Relaxed structures: Sr4Zn

In Sr4Zn, one Zn atom in 5 was replaced by Li, Cu or Ga. All runs used one cell of 25 atoms, in which the atoms and the lattice relaxed.

Sr4Zn (I4/mmm), relaxed in r2SCAN+SOC (our DFT code):
{"group": "I4/mmm", "cell": {"a": 4.038, "c": 27.4}, "sites": [["Sr", "4e", 0, 0, 0.1896], ["Sr", "4e", 0, 0, 0.4324], ["Zn", "2a", 0, 0, 0]]}

Sr4Zn (I4/mmm), relaxed in HISS (our DFT code):
{"group": "I4/mmm", "cell": {"a": 4.114, "c": 27.377}, "sites": [["Sr", "4e", 0, 0, 0.19], ["Sr", "4e", 0, 0, 0.4308], ["Zn", "2a", 0, 0, 0]]}

Sr4Zn (I4/mmm), relaxed in AM05 (SIESTA):
{"group": "I4/mmm", "cell": {"a": 3.859, "c": 26.605}, "sites": [["Sr", "4e", 0, 0, 0.1896], ["Sr", "4e", 0, 0, 0.4304], ["Zn", "2a", 0, 0, 0]]}

Li substituting for Zn in Sr4Zn (I4/mmm), 1 in 5, relaxed in r2SCAN (our DFT code):
{"group": "I4/m", "cell": {"a": 9.123, "c": 27.29}, "sites": [["Li", "2a", 0, 0, 0], ["Sr", "4e", 0, 0, 0.1874], ["Sr", "4e", 0, 0, 0.4327], ["Sr", "16i", 0.1006, 0.7009, 0.3094], ["Sr", "16i", 0.1056, 0.6904, 0.0696], ["Zn", "8h", 0.1076, 0.6954, 0.5]]}

Li substituting for Zn in Sr4Zn (I4/mmm), 1 in 5, relaxed in PBEsol (our DFT code):
{"group": "I4/m", "cell": {"a": 8.957, "c": 26.407}, "sites": [["Li", "2a", 0, 0, 0], ["Sr", "4e", 0, 0, 0.1875], ["Sr", "4e", 0, 0, 0.4315], ["Sr", "16i", 0.1003, 0.7009, 0.3092], ["Sr", "16i", 0.1052, 0.6911, 0.0707], ["Zn", "8h", 0.1067, 0.6954, 0.5]]}

Li substituting for Zn in Sr4Zn (I4/mmm), 1 in 5, relaxed in r2SCAN+SOC (our DFT code):
{"group": "I4/m", "cell": {"a": 9.124, "c": 27.297}, "sites": [["Li", "2a", 0, 0, 0], ["Sr", "4e", 0, 0, 0.1874], ["Sr", "4e", 0, 0, 0.4327], ["Sr", "16i", 0.1006, 0.7009, 0.3094], ["Sr", "16i", 0.1056, 0.6904, 0.0696], ["Zn", "8h", 0.1077, 0.6954, 0.5]]}

Li substituting for Zn in Sr4Zn (I4/mmm), 1 in 5, relaxed in HSE06 (our DFT code):
{"group": "I4/m", "cell": {"a": 9.257, "c": 27.124}, "sites": [["Li", "2a", 0, 0, 0], ["Sr", "4e", 0, 0, 0.1883], ["Sr", "4e", 0, 0, 0.431], ["Sr", "16i", 0.1005, 0.7006, 0.3091], ["Sr", "16i", 0.1048, 0.6918, 0.071], ["Zn", "8h", 0.1062, 0.6957, 0.5]]}

Li substituting for Zn in Sr4Zn (I4/mmm), 1 in 5, relaxed in HISS (our DFT code):
{"group": "I4/m", "cell": {"a": 9.3, "c": 27.239}, "sites": [["Li", "2a", 0, 0, 0], ["Sr", "4e", 0, 0, 0.1883], ["Sr", "4e", 0, 0, 0.4312], ["Sr", "16i", 0.1006, 0.7006, 0.3092], ["Sr", "16i", 0.1049, 0.6915, 0.0708], ["Zn", "8h", 0.1065, 0.6955, 0.5]]}

Li substituting for Zn in Sr4Zn (I4/mmm), 1 in 5, relaxed in AM05 (SIESTA):
{"group": "I4/m", "cell": {"a": 8.706, "c": 26.481}, "sites": [["Li", "2a", 0, 0, 0], ["Sr", "4e", 0, 0, 0.1878], ["Sr", "4e", 0, 0, 0.4311], ["Sr", "16i", 0.0992, 0.7011, 0.3094], ["Sr", "16i", 0.1063, 0.6924, 0.0716], ["Zn", "8h", 0.1061, 0.6936, 0.5]]}

Cu substituting for Zn in Sr4Zn (I4/mmm), 1 in 5, relaxed in r2SCAN (our DFT code):
{"group": "I4/m", "cell": {"a": 8.991, "c": 27.414}, "sites": [["Cu", "2a", 0, 0, 0], ["Sr", "4e", 0, 0, 0.1906], ["Sr", "4e", 0, 0, 0.4321], ["Sr", "16i", 0.0982, 0.7029, 0.067], ["Sr", "16i", 0.1002, 0.6995, 0.3109], ["Zn", "8h", 0.0967, 0.7039, 0.5]]}

Cu substituting for Zn in Sr4Zn (I4/mmm), 1 in 5, relaxed in PBEsol (our DFT code):
{"group": "I4/m", "cell": {"a": 8.838, "c": 26.557}, "sites": [["Cu", "2a", 0, 0, 0], ["Sr", "4e", 0, 0, 0.1907], ["Sr", "4e", 0, 0, 0.4309], ["Sr", "16i", 0.0982, 0.7034, 0.0682], ["Sr", "16i", 0.1, 0.6996, 0.3106], ["Zn", "8h", 0.0965, 0.7031, 0.5]]}

Cu substituting for Zn in Sr4Zn (I4/mmm), 1 in 5, relaxed in r2SCAN+SOC (our DFT code):
{"group": "I4/m", "cell": {"a": 8.993, "c": 27.413}, "sites": [["Cu", "2a", 0, 0, 0], ["Sr", "4e", 0, 0, 0.1906], ["Sr", "4e", 0, 0, 0.4321], ["Sr", "16i", 0.0982, 0.703, 0.067], ["Sr", "16i", 0.1002, 0.6995, 0.3109], ["Zn", "8h", 0.0967, 0.7037, 0.5]]}

Cu substituting for Zn in Sr4Zn (I4/mmm), 1 in 5, relaxed in HSE06 (our DFT code):
{"group": "I4/m", "cell": {"a": 9.141, "c": 27.248}, "sites": [["Cu", "2a", 0, 0, 0], ["Sr", "4e", 0, 0, 0.1909], ["Sr", "4e", 0, 0, 0.4306], ["Sr", "16i", 0.0987, 0.7021, 0.0687], ["Sr", "16i", 0.1002, 0.6996, 0.3104], ["Zn", "8h", 0.0965, 0.704, 0.5]]}

Cu substituting for Zn in Sr4Zn (I4/mmm), 1 in 5, relaxed in HISS (our DFT code):
{"group": "I4/m", "cell": {"a": 9.182, "c": 27.351}, "sites": [["Cu", "2a", 0, 0, 0], ["Sr", "4e", 0, 0, 0.1909], ["Sr", "4e", 0, 0, 0.4308], ["Sr", "16i", 0.0989, 0.7017, 0.0685], ["Sr", "16i", 0.1003, 0.6996, 0.3104], ["Zn", "8h", 0.0967, 0.704, 0.5]]}

Cu substituting for Zn in Sr4Zn (I4/mmm), 1 in 5, relaxed in AM05 (SIESTA):
{"group": "I4/m", "cell": {"a": 8.648, "c": 26.458}, "sites": [["Cu", "2a", 0, 0, 0], ["Sr", "4e", 0, 0, 0.1899], ["Sr", "4e", 0, 0, 0.4298], ["Sr", "16i", 0.0978, 0.7027, 0.0689], ["Sr", "16i", 0.0995, 0.6998, 0.3107], ["Zn", "8h", 0.097, 0.7038, 0.5]]}

Ga substituting for Zn in Sr4Zn (I4/mmm), 1 in 5, relaxed in r2SCAN (our DFT code):
{"group": "I4/m", "cell": {"a": 9.021, "c": 27.423}, "sites": [["Ga", "2a", 0, 0, 0], ["Sr", "4e", 0, 0, 0.1894], ["Sr", "4e", 0, 0, 0.4323], ["Sr", "16i", 0.0991, 0.7002, 0.3104], ["Sr", "16i", 0.0991, 0.7022, 0.0673], ["Zn", "8h", 0.0989, 0.6993, 0.5]]}

Ga substituting for Zn in Sr4Zn (I4/mmm), 1 in 5, relaxed in PBEsol (our DFT code):
{"group": "I4/m", "cell": {"a": 8.85, "c": 26.683}, "sites": [["Ga", "2a", 0, 0, 0], ["Sr", "4e", 0, 0, 0.1894], ["Sr", "4e", 0, 0, 0.4313], ["Sr", "16i", 0.0993, 0.7002, 0.31], ["Sr", "16i", 0.0995, 0.7017, 0.0685], ["Zn", "8h", 0.0999, 0.6992, 0.5]]}

Ga substituting for Zn in Sr4Zn (I4/mmm), 1 in 5, relaxed in r2SCAN+SOC (our DFT code):
{"group": "I4/m", "cell": {"a": 9.023, "c": 27.426}, "sites": [["Ga", "2a", 0, 0, 0], ["Sr", "4e", 0, 0, 0.1894], ["Sr", "4e", 0, 0, 0.4323], ["Sr", "16i", 0.0991, 0.7002, 0.3104], ["Sr", "16i", 0.0991, 0.7022, 0.0672], ["Zn", "8h", 0.0989, 0.6993, 0.5]]}

Ga substituting for Zn in Sr4Zn (I4/mmm), 1 in 5, relaxed in HSE06 (our DFT code):
{"group": "I4/m", "cell": {"a": 9.147, "c": 27.275}, "sites": [["Ga", "2a", 0, 0, 0], ["Sr", "4e", 0, 0, 0.19], ["Sr", "4e", 0, 0, 0.4306], ["Sr", "16i", 0.0986, 0.7031, 0.0687], ["Sr", "16i", 0.099, 0.7002, 0.3101], ["Zn", "8h", 0.0989, 0.6984, 0.5]]}

Ga substituting for Zn in Sr4Zn (I4/mmm), 1 in 5, relaxed in HISS (our DFT code):
{"group": "I4/m", "cell": {"a": 9.181, "c": 27.361}, "sites": [["Ga", "2a", 0, 0, 0], ["Sr", "4e", 0, 0, 0.1901], ["Sr", "4e", 0, 0, 0.4307], ["Sr", "16i", 0.0984, 0.7033, 0.0685], ["Sr", "16i", 0.099, 0.7002, 0.3101], ["Zn", "8h", 0.0986, 0.698, 0.5]]}

Ga substituting for Zn in Sr4Zn (I4/mmm), 1 in 5, relaxed in AM05 (SIESTA):
{"group": "I4/m", "cell": {"a": 8.653, "c": 26.703}, "sites": [["Ga", "2a", 0, 0, 0], ["Sr", "4e", 0, 0, 0.1891], ["Sr", "4e", 0, 0, 0.4301], ["Sr", "16i", 0.0986, 0.7006, 0.3098], ["Sr", "16i", 0.0994, 0.7003, 0.0698], ["Zn", "8h", 0.1003, 0.7006, 0.5]]}
